Relaxed structures: InGaSb2O8

In InGaSb2O8, every Sb atom was replaced by As or Bi. Each began in the structure of InGaSb2O8, and the atoms and the lattice relaxed within its symmetry.

InGaSb2O8 (P-1), relaxed in SG4 (VASP):
{"group": "P-1", "cell": {"a": 4.723, "b": 5.64, "c": 5.67, "alpha": 67.58, "beta": 89.19, "gamma": 89.91}, "sites": [["Ga", "1e", 0.5, 0.5, 0], ["In", "1a", 0, 0, 0], ["O", "2i", 0.2011, 0.6349, 0.1689], ["O", "2i", 0.2048, 0.1668, 0.6374], ["O", "2i", 0.2888, 0.6609, 0.6536], ["O", "2i", 0.334, 0.1544, 0.1575], ["Sb", "1f", 0.5, 0, 0.5], ["Sb", "1g", 0, 0.5, 0.5]]}

InGaAs2O8 (P-1), relaxed in PBEsol (our DFT code):
{"group": "P-1", "cell": {"a": 4.563, "b": 5.343, "c": 5.418, "alpha": 68.43, "beta": 88.61, "gamma": 89.54}, "sites": [["As", "1f", 0.5, 0, 0.5], ["As", "1g", 0, 0.5, 0.5], ["Ga", "1e", 0.5, 0.5, 0], ["In", "1a", 0, 0, 0], ["O", "2i", 0.1826, 0.6174, 0.1816], ["O", "2i", 0.2192, 0.1844, 0.6286], ["O", "2i", 0.2746, 0.6767, 0.6426], ["O", "2i", 0.3556, 0.1336, 0.1713]]}

InGaAs2O8 (P-1), relaxed in SG4 (VASP):
{"group": "P-1", "cell": {"a": 4.565, "b": 5.346, "c": 5.429, "alpha": 68.5, "beta": 88.57, "gamma": 89.57}, "sites": [["As", "1f", 0.5, 0, 0.5], ["As", "1g", 0, 0.5, 0.5], ["Ga", "1e", 0.5, 0.5, 0], ["In", "1a", 0, 0, 0], ["O", "2i", 0.1833, 0.6177, 0.1812], ["O", "2i", 0.2198, 0.1847, 0.6287], ["O", "2i", 0.2738, 0.6773, 0.6423], ["O", "2i", 0.3555, 0.1341, 0.171]]}

InGaAs2O8 (P-1), relaxed in HSE06 (our DFT code):
{"group": "P-1", "cell": {"a": 4.543, "b": 5.301, "c": 5.395, "alpha": 68.42, "beta": 88.53, "gamma": 89.54}, "sites": [["As", "1f", 0.5, 0, 0.5], ["As", "1g", 0, 0.5, 0.5], ["Ga", "1e", 0.5, 0.5, 0], ["In", "1a", 0, 0, 0], ["O", "2i", 0.1799, 0.6154, 0.1827], ["O", "2i", 0.2163, 0.1831, 0.6252], ["O", "2i", 0.2772, 0.6761, 0.6378], ["O", "2i", 0.3573, 0.1321, 0.1735]]}

InGaAs2O8 (P-1), relaxed in LDA (CP2K):
{"group": "P-1", "cell": {"a": 4.536, "b": 5.332, "c": 5.389, "alpha": 68.7, "beta": 88.67, "gamma": 89.52}, "sites": [["As", "1f", 0.5, 0, 0.5], ["As", "1g", 0, 0.5, 0.5], ["Ga", "1e", 0.5, 0.5, 0], ["In", "1a", 0, 0, 0], ["O", "2i", 0.1854, 0.6187, 0.1818], ["O", "2i", 0.2239, 0.1874, 0.6318], ["O", "2i", 0.2702, 0.679, 0.6465], ["O", "2i", 0.3541, 0.1347, 0.1706]]}

InGaBi2O8 (P-1), relaxed in PBEsol (our DFT code):
{"group": "P-1", "cell": {"a": 4.869, "b": 5.793, "c": 5.879, "alpha": 112.76, "beta": 90.15, "gamma": 90.23}, "sites": [["Bi", "1e", 0.5, 0.5, 0], ["Bi", "1g", 0, 0.5, 0.5], ["Ga", "1f", 0.5, 0, 0.5], ["In", "1a", 0, 0, 0], ["O", "2i", 0.1866, 0.3558, 0.1499], ["O", "2i", 0.2115, 0.8396, 0.6496], ["O", "2i", 0.3041, 0.3306, 0.6451], ["O", "2i", 0.3222, 0.8551, 0.1693]]}

InGaBi2O8 (P-1), relaxed in SG4 (VASP):
{"group": "P-1", "cell": {"a": 4.873, "b": 5.801, "c": 5.885, "alpha": 112.8, "beta": 90.16, "gamma": 90.23}, "sites": [["Bi", "1e", 0.5, 0.5, 0], ["Bi", "1g", 0, 0.5, 0.5], ["Ga", "1f", 0.5, 0, 0.5], ["In", "1a", 0, 0, 0], ["O", "2i", 0.1868, 0.3559, 0.1501], ["O", "2i", 0.212, 0.8392, 0.6498], ["O", "2i", 0.3036, 0.3304, 0.6453], ["O", "2i", 0.3221, 0.855, 0.1696]]}

InGaBi2O8 (P-1), relaxed in HSE06 (our DFT code):
{"group": "P-1", "cell": {"a": 4.857, "b": 5.757, "c": 5.842, "alpha": 113.04, "beta": 90.06, "gamma": 90.3}, "sites": [["Bi", "1e", 0.5, 0.5, 0], ["Bi", "1g", 0, 0.5, 0.5], ["Ga", "1f", 0.5, 0, 0.5], ["In", "1a", 0, 0, 0], ["O", "2i", 0.1897, 0.3572, 0.1526], ["O", "2i", 0.2056, 0.8383, 0.6453], ["O", "2i", 0.3037, 0.3349, 0.6469], ["O", "2i", 0.3256, 0.852, 0.1655]]}

InGaBi2O8 (P-1), relaxed in LDA (CP2K):
{"group": "P-1", "cell": {"a": 4.844, "b": 5.761, "c": 5.838, "alpha": 112.02, "beta": 90.06, "gamma": 90.26}, "sites": [["Bi", "1e", 0.5, 0.5, 0], ["Bi", "1g", 0, 0.5, 0.5], ["Ga", "1f", 0.5, 0, 0.5], ["In", "1a", 0, 0, 0], ["O", "2i", 0.1761, 0.3587, 0.145], ["O", "2i", 0.2099, 0.843, 0.6491], ["O", "2i", 0.3112, 0.3316, 0.6413], ["O", "2i", 0.3258, 0.8593, 0.1684]]}

InGaAs2O8 (P-1), held on the lattice of InGaSb2O8, relaxed in r2SCAN (our DFT code):
{"group": "P-1", "cell": {"a": 4.709, "b": 5.622, "c": 5.649, "alpha": 67.59, "beta": 89.13, "gamma": 89.83}, "sites": [["As", "1f", 0.5, 0, 0.5], ["As", "1g", 0, 0.5, 0.5], ["Ga", "1e", 0.5, 0.5, 0], ["In", "1a", 0, 0, 0], ["O", "2i", 0.1752, 0.6205, 0.1869], ["O", "2i", 0.2137, 0.1806, 0.6288], ["O", "2i", 0.2807, 0.6748, 0.6393], ["O", "2i", 0.3574, 0.1397, 0.1763]]}

InGaAs2O8 (P-1), held on the lattice of InGaSb2O8, relaxed in PBEsol (our DFT code):
{"group": "P-1", "cell": {"a": 4.722, "b": 5.642, "c": 5.664, "alpha": 67.55, "beta": 89.22, "gamma": 89.88}, "sites": [["As", "1f", 0.5, 0, 0.5], ["As", "1g", 0, 0.5, 0.5], ["Ga", "1e", 0.5, 0.5, 0], ["In", "1a", 0, 0, 0], ["O", "2i", 0.1751, 0.6215, 0.1855], ["O", "2i", 0.2136, 0.1808, 0.6301], ["O", "2i", 0.2812, 0.6751, 0.6407], ["O", "2i", 0.3567, 0.1402, 0.1747]]}

InGaAs2O8 (P-1), held on the lattice of InGaSb2O8, relaxed in SG4 (VASP):
{"group": "P-1", "cell": {"a": 4.723, "b": 5.64, "c": 5.67, "alpha": 67.58, "beta": 89.19, "gamma": 89.91}, "sites": [["As", "1f", 0.5, 0, 0.5], ["As", "1g", 0, 0.5, 0.5], ["Ga", "1e", 0.5, 0.5, 0], ["In", "1a", 0, 0, 0], ["O", "2i", 0.1752, 0.6215, 0.1849], ["O", "2i", 0.2139, 0.1812, 0.6297], ["O", "2i", 0.2807, 0.6758, 0.6398], ["O", "2i", 0.357, 0.1405, 0.1741]]}

InGaAs2O8 (P-1), held on the lattice of InGaSb2O8, relaxed in HSE06 (our DFT code):
{"group": "P-1", "cell": {"a": 4.707, "b": 5.61, "c": 5.647, "alpha": 67.45, "beta": 89.11, "gamma": 89.85}, "sites": [["As", "1f", 0.5, 0, 0.5], ["As", "1g", 0, 0.5, 0.5], ["Ga", "1e", 0.5, 0.5, 0], ["In", "1a", 0, 0, 0], ["O", "2i", 0.1724, 0.6203, 0.1881], ["O", "2i", 0.2134, 0.1813, 0.6276], ["O", "2i", 0.2814, 0.6767, 0.6361], ["O", "2i", 0.3585, 0.1397, 0.178]]}

InGaAs2O8 (P-1), held on the lattice of InGaSb2O8, relaxed in LDA (CP2K):
{"group": "P-1", "cell": {"a": 4.699, "b": 5.64, "c": 5.651, "alpha": 67.92, "beta": 89.3, "gamma": 89.86}, "sites": [["As", "1f", 0.5, 0, 0.5], ["As", "1g", 0, 0.5, 0.5], ["Ga", "1e", 0.5, 0.5, 0], ["In", "1a", 0, 0, 0], ["O", "2i", 0.1772, 0.6224, 0.1842], ["O", "2i", 0.2138, 0.1801, 0.6317], ["O", "2i", 0.2806, 0.6736, 0.6435], ["O", "2i", 0.3559, 0.141, 0.173]]}
